Relaxed structures from a DFT study of W on C's site in C (Fd-3m)

They can include metastable forms and reference structures, such as a clean host or a free molecule. Learned potentials proposed many of the starting structures, and made any amorphous part.

A periodic cell (C127W, net moment 2 μB), relaxed in DD-RSH-CAM:
128
Lattice="7.1195 -7.1195 0 7.1195 0 7.1195 0 -7.1195 7.1195" pbc="T T T"
C 4.866 -3.975 1.33
C 3.144 -2.252 1.331
C 6.49 -5.595 1.522
C 1.516 -0.62 1.506
C 3.993 -4.891 2.226
C 2.227 -3.125 2.226
C 7.589 -8.502 2.269
C 5.736 -6.654 2.271
C 6.68 -7.563 3.124
C 4.867 -5.788 3.143
C 8.454 -5.788 3.123
C 3.114 -4.006 3.112
C 6.678 -3.976 3.142
C 1.333 -2.252 3.14
C 4.898 -2.223 3.111
C 3.144 -0.443 3.139
C 7.568 -10.235 4.002
C 5.785 -8.454 4.005
C 9.347 -8.458 4.012
C 4.003 -6.672 4.003
C 7.564 -6.675 4.009
C 2.227 -4.892 3.993
C 5.781 -4.892 4.014
C 4.005 -3.115 4.003
C 6.677 -9.344 4.893
C 4.897 -7.564 4.894
C 8.456 -7.565 4.897
C 3.144 -5.787 4.866
C 6.676 -5.785 4.897
C 10.235 -5.786 4.893
C 1.333 -3.978 4.865
C 4.898 -4.007 4.894
C 8.456 -4.006 4.894
C 6.678 -2.254 4.863
C 3.114 -2.224 4.893
C 4.867 -0.442 4.862
C 7.589 -11.968 5.735
C 2.271 -6.654 5.737
C 5.785 -10.232 5.783
C 9.347 -10.225 5.779
C 4.008 -8.454 5.783
C 7.564 -8.453 5.784
C 11.113 -8.458 5.779
C 5.786 -6.675 5.784
C 9.342 -6.675 5.784
C 4.015 -4.892 5.779
C 7.564 -4.896 5.784
C 5.781 -3.126 5.779
C 1.516 -5.611 6.498
C 6.491 -0.634 6.484
C 6.68 -11.113 6.674
C 4.898 -9.343 6.673
C 8.456 -9.34 6.672
C 3.128 -7.563 6.674
C 6.677 -7.564 6.673
C 10.231 -7.565 6.672
C 4.901 -5.785 6.672
C 8.455 -5.785 6.673
C 12.005 -5.788 6.675
C 3.144 -3.978 6.674
C 6.676 -4.009 6.672
C 10.235 -4.006 6.673
C 4.867 -2.255 6.675
C 8.454 -2.236 6.676
C 9.39 -11.97 7.542
C 12.856 -8.503 7.543
W 7.537 -13.795 7.561
C 5.737 -11.966 7.582
C 4.003 -10.234 7.565
C 7.564 -10.228 7.562
C 11.123 -10.235 7.559
C 2.271 -8.499 7.582
C 5.786 -8.453 7.562
C 9.342 -8.453 7.562
C 4.011 -6.675 7.562
C 7.564 -6.675 7.562
C 11.117 -6.675 7.562
C 5.786 -4.896 7.562
C 9.342 -4.896 7.562
C 7.564 -3.121 7.562
C 8.455 -11.114 8.449
C 12.005 -7.562 8.449
C 6.676 -9.34 8.452
C 10.235 -9.344 8.451
C 4.901 -7.565 8.452
C 8.456 -7.564 8.452
C 3.128 -5.787 8.45
C 6.677 -5.785 8.452
C 10.231 -5.785 8.453
C 4.897 -4.006 8.452
C 8.456 -4.009 8.452
C 6.68 -2.237 8.45
C 11.127 -12.015 9.342
C 5.781 -10.223 9.345
C 9.344 -10.232 9.342
C 12.904 -10.237 9.342
C 4.015 -8.458 9.345
C 7.564 -8.453 9.341
C 11.121 -8.454 9.342
C 5.786 -6.675 9.341
C 9.343 -6.675 9.341
C 7.564 -4.896 9.341
C 9.39 -13.815 9.387
C 7.548 -11.968 9.388
C 10.235 -11.125 10.231
C 8.456 -9.343 10.231
C 12.017 -9.344 10.231
C 6.676 -7.565 10.227
C 10.235 -7.564 10.231
C 4.897 -5.785 10.231
C 8.456 -5.785 10.228
C 6.677 -4.006 10.231
C 11.123 -13.797 11.121
C 9.344 -12.015 11.125
C 12.904 -12.015 11.119
C 7.561 -10.235 11.122
C 11.124 -10.235 11.122
C 5.781 -8.457 11.111
C 9.344 -8.454 11.119
C 7.564 -6.675 11.115
C 12.017 -11.125 12.013
C 10.235 -9.344 12.013
C 8.454 -7.561 12.001
C 6.68 -5.787 12
C 12.856 -13.815 12.853
C 11.121 -12.015 12.902
C 9.344 -10.238 12.902
C 7.548 -8.501 12.856

A periodic cell (C127W, charge -1, net moment 1 μB), relaxed in DD-RSH-CAM:
128
Lattice="7.1195 -7.1195 0 7.1195 0 7.1195 0 -7.1195 7.1195" pbc="T T T"
C 4.869 -3.97 1.324
C 3.147 -2.255 1.325
C 6.5 -5.602 1.5
C 1.516 -0.628 1.512
C 3.998 -4.89 2.221
C 2.23 -3.127 2.223
C 7.594 -8.509 2.266
C 5.747 -6.654 2.254
C 6.685 -7.562 3.11
C 4.874 -5.791 3.132
C 8.452 -5.787 3.11
C 3.118 -4.007 3.108
C 6.682 -3.973 3.135
C 1.333 -2.256 3.136
C 4.9 -2.22 3.108
C 3.145 -0.438 3.134
C 7.571 -10.233 3.999
C 5.787 -8.451 3.998
C 9.349 -8.457 4.007
C 4.007 -6.67 3.997
C 7.566 -6.674 3.997
C 2.23 -4.89 3.99
C 5.784 -4.891 4.005
C 4.007 -3.114 3.998
C 6.678 -9.341 4.888
C 4.898 -7.564 4.888
C 8.458 -7.563 4.89
C 3.145 -5.79 4.863
C 6.678 -5.784 4.889
C 10.237 -5.783 4.889
C 1.333 -3.972 4.861
C 4.9 -4.008 4.889
C 8.457 -4.005 4.888
C 6.682 -2.255 4.862
C 3.117 -2.22 4.889
C 4.874 -0.437 4.865
C 7.595 -11.957 5.731
C 2.266 -6.649 5.738
C 5.787 -10.229 5.78
C 9.35 -10.22 5.774
C 4.006 -8.451 5.78
C 7.566 -8.45 5.778
C 11.117 -8.457 5.776
C 5.787 -6.674 5.778
C 9.345 -6.674 5.779
C 4.015 -4.891 5.775
C 7.566 -4.896 5.778
C 5.782 -3.127 5.775
C 1.516 -5.6 6.486
C 6.499 -0.626 6.497
C 6.681 -11.11 6.671
C 4.897 -9.341 6.669
C 8.458 -9.337 6.668
C 3.121 -7.561 6.675
C 6.677 -7.562 6.668
C 10.236 -7.563 6.668
C 4.9 -5.785 6.668
C 8.457 -5.785 6.668
C 12.013 -5.785 6.676
C 3.147 -3.973 6.672
C 6.677 -4.01 6.668
C 10.237 -4.005 6.669
C 4.869 -2.258 6.673
C 8.456 -2.236 6.673
C 9.391 -11.96 7.531
C 12.857 -8.507 7.533
W 7.573 -13.792 7.558
C 5.738 -11.96 7.583
C 4.005 -10.233 7.564
C 7.565 -10.225 7.558
C 11.125 -10.234 7.553
C 2.272 -8.506 7.586
C 5.786 -8.45 7.558
C 9.345 -8.451 7.559
C 4.006 -6.674 7.558
C 7.566 -6.673 7.558
C 11.124 -6.674 7.558
C 5.786 -4.897 7.558
C 9.345 -4.896 7.558
C 7.565 -3.122 7.558
C 8.456 -11.111 8.444
C 6.677 -9.337 8.449
C 10.237 -9.342 8.448
C 4.9 -7.563 8.449
C 8.457 -7.562 8.449
C 12.013 -7.562 8.441
C 3.121 -5.786 8.442
C 6.677 -5.785 8.449
C 10.236 -5.784 8.449
C 4.897 -4.006 8.448
C 8.458 -4.01 8.449
C 6.681 -2.237 8.446
C 11.126 -12.015 9.336
C 5.782 -10.22 9.342
C 9.344 -10.23 9.336
C 12.906 -10.238 9.337
C 4.015 -8.456 9.342
C 7.566 -8.451 9.339
C 11.124 -8.452 9.336
C 5.787 -6.673 9.338
C 9.345 -6.673 9.338
C 7.565 -4.897 9.338
C 9.386 -13.817 9.379
C 7.543 -11.965 9.379
C 10.235 -11.124 10.227
C 8.457 -9.342 10.229
C 12.018 -9.343 10.226
C 6.678 -7.563 10.228
C 10.237 -7.564 10.228
C 4.898 -5.783 10.229
C 8.458 -5.784 10.227
C 6.678 -4.006 10.229
C 11.126 -13.797 11.12
C 9.343 -12.015 11.119
C 12.907 -12.015 11.118
C 7.561 -10.233 11.118
C 11.125 -10.233 11.118
C 5.783 -8.456 11.111
C 9.343 -8.452 11.118
C 7.565 -6.673 11.12
C 12.018 -11.124 12.01
C 10.235 -9.342 12.01
C 8.452 -7.56 12.007
C 6.684 -5.785 12.007
C 12.866 -13.813 12.863
C 11.124 -12.014 12.901
C 9.344 -10.237 12.9
C 7.543 -8.501 12.858

A periodic cell (C127W, charge -2), relaxed in DD-RSH-CAM:
128
Lattice="7.1195 -7.1195 0 7.1195 0 7.1195 0 -7.1195 7.1195" pbc="T T T"
C 4.873 -3.973 1.331
C 3.149 -2.249 1.331
C 6.504 -5.616 1.506
C 1.519 -0.626 1.526
C 3.999 -4.888 2.232
C 2.231 -3.12 2.232
C 7.596 -8.499 2.278
C 5.741 -6.645 2.27
C 6.685 -7.556 3.119
C 4.872 -5.788 3.147
C 8.454 -5.787 3.12
C 3.118 -4.003 3.116
C 6.687 -3.974 3.146
C 1.331 -2.25 3.148
C 4.903 -2.219 3.116
C 3.149 -0.434 3.147
C 7.573 -10.23 4.008
C 9.351 -8.454 4.018
C 5.788 -8.448 4.01
C 4.008 -6.664 4.007
C 7.566 -6.67 4.007
C 2.231 -4.887 3.998
C 5.784 -4.888 4.017
C 4.008 -3.111 4.008
C 6.677 -9.34 4.899
C 4.898 -7.561 4.899
C 8.459 -7.56 4.9
C 3.149 -5.788 4.869
C 6.679 -5.781 4.899
C 10.238 -5.78 4.898
C 1.332 -3.972 4.869
C 4.903 -4.003 4.9
C 8.459 -4 4.898
C 3.118 -2.219 4.901
C 6.687 -2.248 4.871
C 4.873 -0.434 4.87
C 7.596 -11.961 5.739
C 2.272 -6.642 5.739
C 5.788 -10.23 5.791
C 9.351 -10.221 5.784
C 11.119 -8.454 5.785
C 4.006 -8.448 5.791
C 7.566 -8.45 5.789
C 5.787 -6.671 5.789
C 9.346 -6.671 5.789
C 4.017 -4.887 5.784
C 7.567 -4.891 5.789
C 5.785 -3.119 5.785
C 1.519 -5.596 6.49
C 6.505 -0.606 6.511
C 6.685 -11.121 6.683
C 4.898 -9.34 6.678
C 8.458 -9.339 6.678
C 3.118 -7.554 6.684
C 6.678 -7.561 6.678
C 10.237 -7.56 6.678
C 4.9 -5.781 6.679
C 8.459 -5.78 6.678
C 12.016 -5.786 6.683
C 3.149 -3.973 6.685
C 6.679 -4.001 6.679
C 10.238 -4 6.678
C 4.873 -2.249 6.686
C 8.453 -2.221 6.685
C 9.389 -11.964 7.539
C 12.863 -8.489 7.543
W 7.6 -13.79 7.568
C 5.743 -11.971 7.593
C 4.008 -10.232 7.575
C 7.566 -10.232 7.568
C 11.127 -10.229 7.561
C 2.27 -8.497 7.597
C 5.787 -8.45 7.568
C 9.346 -8.45 7.568
C 4.004 -6.671 7.568
C 7.567 -6.671 7.568
C 11.127 -6.671 7.568
C 5.787 -4.891 7.568
C 9.346 -4.891 7.568
C 7.566 -3.109 7.568
C 8.453 -11.12 8.451
C 6.679 -9.34 8.458
C 10.238 -9.341 8.458
C 4.9 -7.56 8.458
C 8.459 -7.561 8.458
C 12.016 -7.555 8.453
C 3.118 -5.787 8.452
C 6.678 -5.78 8.458
C 10.237 -5.781 8.458
C 4.898 -4.001 8.459
C 8.458 -4.002 8.458
C 6.685 -2.22 8.453
C 11.126 -12.012 9.345
C 9.342 -10.23 9.345
C 12.907 -10.231 9.345
C 7.567 -8.45 9.348
C 11.124 -8.448 9.345
C 5.787 -6.67 9.347
C 9.346 -6.671 9.347
C 7.566 -4.891 9.347
C 9.391 -13.819 9.397
C 7.542 -11.972 9.387
C 5.784 -10.222 9.351
C 4.017 -8.454 9.352
C 10.235 -11.122 10.236
C 8.459 -9.341 10.238
C 12.019 -9.339 10.236
C 6.679 -7.56 10.237
C 10.238 -7.561 10.238
C 4.898 -5.78 10.238
C 8.458 -5.781 10.236
C 6.677 -4.001 10.237
C 11.127 -13.797 11.129
C 9.342 -12.013 11.128
C 12.907 -12.013 11.127
C 7.561 -10.23 11.128
C 11.125 -10.23 11.128
C 5.784 -8.453 11.119
C 9.342 -8.448 11.127
C 7.566 -6.671 11.129
C 12.019 -11.122 12.02
C 10.236 -9.339 12.02
C 8.454 -7.554 12.016
C 6.685 -5.785 12.017
C 12.861 -13.815 12.867
C 11.124 -12.013 12.911
C 9.342 -10.23 12.91
C 7.542 -8.489 12.868
